Relaxed structures: AgHgPS4

In AgHgPS4, one S atom in 16 (site 1 of 4) was replaced by Cl, Sb or Te. All runs used one cell of 28 atoms, in which the atoms and the lattice relaxed.

AgHgPS4 (Pc), relaxed in r2SCAN+D3(BJ)-ATM:
{"group": "Pc", "cell": {"a": 6.27, "b": 6.405, "c": 9.78, "beta": 129.04}, "sites": [["Ag", "2a", 0.0009, 0.1415, 0], ["Hg", "2a", 0.7588, 0.316, 0.2568], ["P", "2a", 0.5124, 0.183, 0.5037], ["S", "2a", 0.2272, 0.2158, 0.5425], ["S", "2a", 0.3792, 0.3514, 0.2833], ["S", "2a", 0.5684, 0.124, 0.9717], ["S", "2a", 0.8771, 0.3066, 0.7168]]}

AgHgPS4 (Pc), relaxed in HSE06:
{"group": "Pc", "cell": {"a": 6.338, "b": 6.561, "c": 9.855, "beta": 129.09}, "sites": [["Ag", "2a", 0.0044, 0.136, 0.0009], ["Hg", "2a", 0.7569, 0.3171, 0.2536], ["P", "2a", 0.5121, 0.1853, 0.5043], ["S", "2a", 0.2235, 0.2153, 0.5369], ["S", "2a", 0.3842, 0.344, 0.2844], ["S", "2a", 0.5764, 0.1137, 0.9779], ["S", "2a", 0.8664, 0.3124, 0.717]]}

Cl substituting for S (site 1 of 4) in AgHgPS4 (Pc), 1 in 16, relaxed in r2SCAN:
28
Lattice="-6.4488 6.5388 0.0953 6.4019 6.4937 -0.0095 6.3684 -0.0716 -7.7821" pbc="T T T"
P 9.654 5.263 -7.768
Ag 6.31 7.337 -7.658
S 7.56 11.494 -7.553
S 7.613 5.01 -7.431
Ag 6.227 0.494 -7.194
S 4.092 4.494 -6.073
S 4.163 10.919 -6.116
Hg 3.248 2.033 -5.774
Hg 3 8.357 -5.656
S 7.051 8.666 -5.562
S 6.757 2.322 -5.505
S 7.152 5.626 -4.088
Ag 3.133 5.839 -4.064
S 0.558 5.8 -4.008
P 6.545 7.557 -3.915
Ag 3.276 11.898 -3.905
P -0.12 7.763 -3.759
S -2.158 7.79 -3.461
S 4.656 7.826 -3.376
Cl 1.236 1.972 -2.357
S 0.823 8.547 -2.11
Hg -0.19 10.975 -1.885
S 3.74 4.372 -1.76
Hg -0.135 4.974 -1.731
S -2.551 4.165 -1.606
S -2.591 7.26 -0.242
S 3.824 7.32 -0.173
P -3.163 5.331 0.008

Cl substituting for S (site 1 of 4) in AgHgPS4 (Pc), 1 in 16, relaxed in PBEsol:
28
Lattice="-6.311 6.4172 0.0745 6.2956 6.4029 0.0085 6.2253 -0.0551 -7.5896" pbc="T T T"
P 3.081 5.177 -7.535
P 9.46 5.16 -7.531
S 1.033 4.996 -7.237
S 7.439 4.952 -7.198
Ag 6.071 0.661 -7.038
S 4.053 4.387 -5.889
S 4.125 10.697 -5.875
Hg 3.162 1.957 -5.622
Hg 2.971 8.25 -5.58
S 6.89 8.579 -5.495
S 6.758 2.4 -5.391
S 6.991 5.52 -4.015
S 0.648 5.667 -4.045
P 6.361 7.449 -3.867
Ag 3.13 5.562 -3.849
Ag 3.214 11.804 -3.797
P 0.009 7.614 -3.696
S -2.036 7.684 -3.359
S 4.406 7.714 -3.41
Cl 1.076 1.972 -2.278
S 0.971 8.391 -2.043
Hg -0.236 4.963 -1.752
Hg -0.084 10.77 -1.781
S 3.714 4.192 -1.69
S -2.662 4.081 -1.59
S -2.526 7.193 -0.2
S 3.799 7.197 -0.197
Ag -0.005 7.275 0.045

Cl substituting for S (site 1 of 4) in AgHgPS4 (Pc), 1 in 16, relaxed in r2SCAN+D3(BJ)-ATM:
28
Lattice="-6.4031 6.421 0.0789 6.3643 6.3846 -0.0146 6.3208 -0.054 -7.7197" pbc="T T T"
Ag 6.272 7.246 -7.591
S 7.508 11.336 -7.477
S 7.552 4.916 -7.372
Ag 6.165 0.594 -7.247
S 4.171 10.74 -6.101
S 4.104 4.446 -6.038
Hg 3.224 2.011 -5.713
Hg 2.973 8.221 -5.601
S 6.712 2.32 -5.467
S 7.004 8.579 -5.499
S 7.091 5.517 -4.073
S 0.542 5.647 -4.028
Ag 3.104 5.703 -4.011
P 6.493 7.443 -3.877
Ag 3.246 11.669 -3.9
P -0.108 7.613 -3.757
S -2.139 7.662 -3.432
S 4.606 7.717 -3.347
Cl 1.222 1.936 -2.282
S 0.872 8.366 -2.115
Hg -0.163 10.762 -1.862
S 3.722 4.262 -1.769
Hg -0.124 4.85 -1.74
S -2.549 4.077 -1.608
S -2.57 7.187 -0.258
S 3.763 7.227 -0.21
P 3.265 5.235 -0.004
P -3.135 5.257 -0.001

Cl substituting for S (site 1 of 4) in AgHgPS4 (Pc), 1 in 16, relaxed in HSE06:
28
Lattice="-6.4572 6.7005 0.1029 6.3882 6.6321 0.0185 6.3529 -0.1049 -7.8387" pbc="T T T"
P 9.627 5.377 -7.795
Ag 6.274 7.485 -7.68
S 7.519 11.677 -7.609
S 7.586 5.136 -7.473
Ag -0.21 7.077 -7.038
S 4.024 4.533 -6.121
S 4.099 11.182 -6.126
Hg 3.264 2.051 -5.838
Hg 3.032 8.601 -5.728
S 7.05 8.768 -5.579
S 6.757 2.289 -5.536
S 7.116 5.744 -4.081
Ag 3.133 5.979 -4.143
S 0.54 6.004 -3.952
P 6.527 7.681 -3.927
Ag 3.249 12.203 -3.897
P -0.153 7.959 -3.757
S -2.193 7.971 -3.498
S 4.633 7.956 -3.41
Cl 1.215 1.951 -2.431
S 0.737 8.786 -2.107
Hg -0.213 11.23 -1.89
S 3.73 4.522 -1.719
Hg -0.145 5.149 -1.699
S -2.528 4.289 -1.609
S -2.62 7.347 -0.219
S 3.846 7.455 -0.116
P -3.18 5.416 0.01

Sb substituting for S (site 1 of 4) in AgHgPS4 (Pc), 1 in 16, spin-polarized, relaxed in r2SCAN:
28
Lattice="-6.4189 6.7403 0.0128 6.2553 6.5805 0.0729 6.1819 -0.1287 -7.6473" pbc="T T T"
P 2.98 5.358 -7.58
P 9.314 5.294 -7.549
Ag 6.165 0.648 -7.294
S 0.933 5.138 -7.313
S 7.317 5.168 -7.324
S 3.9 4.491 -5.959
S 3.882 11.207 -5.917
Hg 3.037 2.025 -5.762
Hg 2.984 8.756 -5.633
S 6.73 8.754 -5.501
S 0.423 9.029 -5.418
S 6.754 5.661 -4.062
S 0.429 5.994 -3.958
Ag 2.967 5.641 -3.801
P 6.204 7.648 -3.839
Ag 2.91 12.423 -3.818
P -0.123 7.943 -3.741
S 4.236 1.397 -3.54
S 4.18 7.91 -3.52
S 0.804 8.786 -2.117
Hg -0.144 4.311 -1.999
Sb 1.178 1.983 -1.896
Hg -0.133 11.245 -1.815
S -2.72 4.517 -1.666
S 3.702 4.366 -1.596
S -2.568 7.443 -0.055
S 3.778 7.386 -0.126
Ag -0.012 7.529 -0.046

Sb substituting for S (site 1 of 4) in AgHgPS4 (Pc), 1 in 16, spin-polarized, relaxed in PBEsol:
28
Lattice="-6.3148 6.6242 -0.0109 6.1486 6.4618 0.0793 6.0604 -0.1203 -7.493" pbc="T T T"
P 9.13 5.22 -7.403
P 2.907 5.283 -7.443
Ag 6.038 0.667 -7.199
S 0.855 5.065 -7.145
S 7.125 5.09 -7.132
S 3.853 4.433 -5.823
S 3.828 11.039 -5.795
Hg 2.966 1.996 -5.617
Hg 2.924 8.619 -5.512
S 6.583 8.639 -5.432
S 0.387 8.891 -5.367
S 6.625 5.513 -4.019
S 0.419 5.819 -3.909
P 6.095 7.516 -3.756
Ag 2.906 5.555 -3.736
P -0.127 7.774 -3.69
Ag 2.818 12.202 -3.748
S 4.112 1.355 -3.42
S 4.062 7.778 -3.412
S 0.826 8.622 -2.076
Sb 1.279 1.938 -1.873
Hg -0.144 4.211 -1.896
Hg -0.129 11.049 -1.794
S -2.691 4.402 -1.682
S 3.61 4.252 -1.605
S 3.71 7.304 -0.161
S -2.511 7.362 -0.101
Ag -0.014 7.412 -0.057

Sb substituting for S (site 1 of 4) in AgHgPS4 (Pc), 1 in 16, spin-polarized, relaxed in r2SCAN+D3(BJ)-ATM:
28
Lattice="-6.3741 6.6511 0.0059 6.2065 6.4885 0.0753 6.1305 -0.1272 -7.6073" pbc="T T T"
P 9.236 5.226 -7.515
P 2.957 5.288 -7.546
Ag 6.097 0.65 -7.262
S 0.916 5.059 -7.261
S 7.243 5.089 -7.27
S 3.899 4.44 -5.935
S 3.87 11.075 -5.897
Hg 3.007 1.991 -5.716
Hg 2.953 8.641 -5.599
S 6.663 8.669 -5.467
S 0.405 8.93 -5.4
S 6.677 5.557 -4.06
S 0.408 5.879 -3.965
Ag 2.934 5.544 -3.783
P 6.143 7.545 -3.816
Ag 2.865 12.241 -3.801
P -0.123 7.828 -3.73
S 4.197 1.388 -3.498
S 4.125 7.817 -3.483
S 0.833 8.653 -2.118
Hg -0.147 4.239 -1.97
Sb 1.203 1.935 -1.892
Hg -0.126 11.093 -1.803
S -2.709 4.433 -1.668
S 3.668 4.28 -1.592
S 3.728 7.317 -0.151
S -2.549 7.371 -0.076
Ag -0.008 7.45 -0.043

Sb substituting for S (site 1 of 4) in AgHgPS4 (Pc), 1 in 16, spin-polarized, relaxed in HSE06:
28
Lattice="-6.4234 6.7995 0.0092 6.2748 6.6525 0.0644 6.1968 -0.1157 -7.6934" pbc="T T T"
P 2.984 5.411 -7.633
P 9.343 5.352 -7.593
S 7.342 5.227 -7.386
Ag 6.203 0.651 -7.322
S 7.217 11.836 -7.333
S 3.88 4.536 -6.005
S 3.87 11.293 -5.969
Hg 3.064 2.078 -5.822
Hg 3.018 8.841 -5.686
S 6.78 8.815 -5.542
S 0.452 9.091 -5.443
S 6.784 5.76 -4.064
S 0.438 6.09 -3.971
P 6.239 7.744 -3.873
Ag 2.996 5.733 -3.821
P -0.129 8.037 -3.769
Ag 2.954 12.531 -3.829
S 4.238 1.41 -3.603
S 4.216 8.006 -3.573
S 0.761 8.891 -2.137
Hg -0.099 4.43 -2.028
Sb 1.13 2.044 -1.913
Hg -0.127 11.354 -1.856
S -2.686 4.566 -1.659
S 3.721 4.438 -1.599
S 3.802 7.422 -0.096
Ag -0.015 7.584 -0.055
S -2.594 7.484 -0.048

Te substituting for S (site 1 of 4) in AgHgPS4 (Pc), 1 in 16, relaxed in r2SCAN:
28
Lattice="-6.3753 6.6088 0.0323 6.3436 6.5784 0.0681 6.2185 -0.073 -7.6727" pbc="T T T"
P 3.055 5.315 -7.569
P 9.44 5.33 -7.563
Ag 6.213 0.813 -7.534
S 1.016 5.109 -7.311
S 7.419 5.151 -7.318
S 3.98 4.46 -5.947
S 4.008 11.102 -5.899
Hg 3.052 2.01 -5.717
Hg 3.041 8.672 -5.658
S 6.814 8.724 -5.553
S 0.496 8.877 -5.449
S 6.871 5.68 -4.038
S 0.536 5.857 -3.952
P 6.276 7.65 -3.883
Ag 3.075 5.606 -3.779
P -0.025 7.816 -3.759
Ag 3.082 12.305 -3.778
S 4.269 7.894 -3.524
S -2.069 8.01 -3.497
Te 1.204 2.044 -2.081
S 0.917 8.661 -2.137
Hg -0.101 4.462 -1.837
Hg -0.006 11.127 -1.767
S -2.651 4.382 -1.619
S 3.801 4.355 -1.576
S -2.533 7.343 -0.063
S 3.817 7.365 -0.1
Ag 0.02 7.455 -0.064

Te substituting for S (site 1 of 4) in AgHgPS4 (Pc), 1 in 16, relaxed in PBEsol:
28
Lattice="-6.2722 6.5096 0.0161 6.2431 6.4815 0.0666 6.1097 -0.0617 -7.5222" pbc="T T T"
Ag 6.103 0.802 -7.402
P 2.997 5.257 -7.436
P 9.281 5.274 -7.423
S 0.953 5.047 -7.142
S 7.254 5.092 -7.132
S 3.947 4.41 -5.817
S 3.974 10.957 -5.776
Hg 2.99 1.993 -5.588
Hg 2.992 8.56 -5.54
S 6.684 8.637 -5.483
S 0.468 8.773 -5.391
S 6.769 5.558 -3.993
S 0.539 5.722 -3.921
P 6.174 7.536 -3.809
Ag 3.026 5.533 -3.723
P -0.027 7.684 -3.704
Ag 3.015 12.127 -3.719
S 4.16 7.777 -3.419
S -2.08 7.88 -3.402
S 0.936 8.52 -2.082
Te 1.241 2.011 -2.03
Hg -0.088 4.416 -1.786
Hg -0.003 10.955 -1.746
S -2.617 4.29 -1.638
S 3.719 4.259 -1.588
S -2.482 7.278 -0.106
Ag 0.015 7.344 -0.067
S 3.769 7.3 -0.134

Te substituting for S (site 1 of 4) in AgHgPS4 (Pc), 1 in 16, relaxed in r2SCAN+D3(BJ)-ATM:
28
Lattice="-6.3289 6.5159 0.0264 6.3033 6.4914 0.065 6.1743 -0.0642 -7.6377" pbc="T T T"
Ag 6.15 0.821 -7.5
P 3.041 5.251 -7.542
P 9.378 5.272 -7.537
S 1.007 5.035 -7.264
S 7.362 5.079 -7.272
S 3.989 4.415 -5.93
S 4.014 10.975 -5.884
Hg 3.026 1.986 -5.671
Hg 3.023 8.563 -5.628
S 6.76 8.642 -5.528
S 0.49 8.782 -5.434
S 6.806 5.579 -4.043
S 0.524 5.745 -3.967
P 6.227 7.55 -3.868
Ag 3.052 5.513 -3.765
P -0.016 7.705 -3.753
Ag 3.051 12.124 -3.765
S 4.226 7.805 -3.492
S -2.054 7.911 -3.467
Te 1.218 1.997 -2.073
S 0.952 8.528 -2.14
Hg -0.094 4.406 -1.824
Hg 0.01 10.978 -1.76
S -2.635 4.296 -1.622
S 3.778 4.274 -1.574
S -2.517 7.27 -0.085
S 3.773 7.301 -0.125
Ag 0.023 7.373 -0.067

Te substituting for S (site 1 of 4) in AgHgPS4 (Pc), 1 in 16, relaxed in HSE06:
28
Lattice="-6.3868 6.6821 0.031 6.3521 6.6485 0.0716 6.2255 -0.0762 -7.7068" pbc="T T T"
Ag 6.243 0.807 -7.574
P 3.05 5.363 -7.606
P 9.446 5.373 -7.591
S 1.012 5.156 -7.382
S 7.424 5.203 -7.364
S 3.945 4.493 -5.98
S 3.973 11.193 -5.933
Hg 3.075 2.039 -5.763
Hg 3.057 8.757 -5.69
S 6.85 8.789 -5.564
S 0.511 8.941 -5.462
S 6.882 5.775 -4.025
S 0.525 5.953 -3.938
P 6.294 7.742 -3.89
Ag 3.082 5.69 -3.797
P -0.041 7.91 -3.772
Ag 3.098 12.438 -3.789
S 4.284 7.984 -3.562
S -2.084 8.098 -3.542
Te 1.184 2.088 -2.101
S 0.867 8.774 -2.146
Hg -0.075 4.527 -1.845
Hg -0.014 11.237 -1.793
S 3.807 4.424 -1.572
S -2.625 4.452 -1.613
S 3.825 7.406 -0.068
S -2.558 7.394 -0.043
Ag 0.017 7.533 -0.049
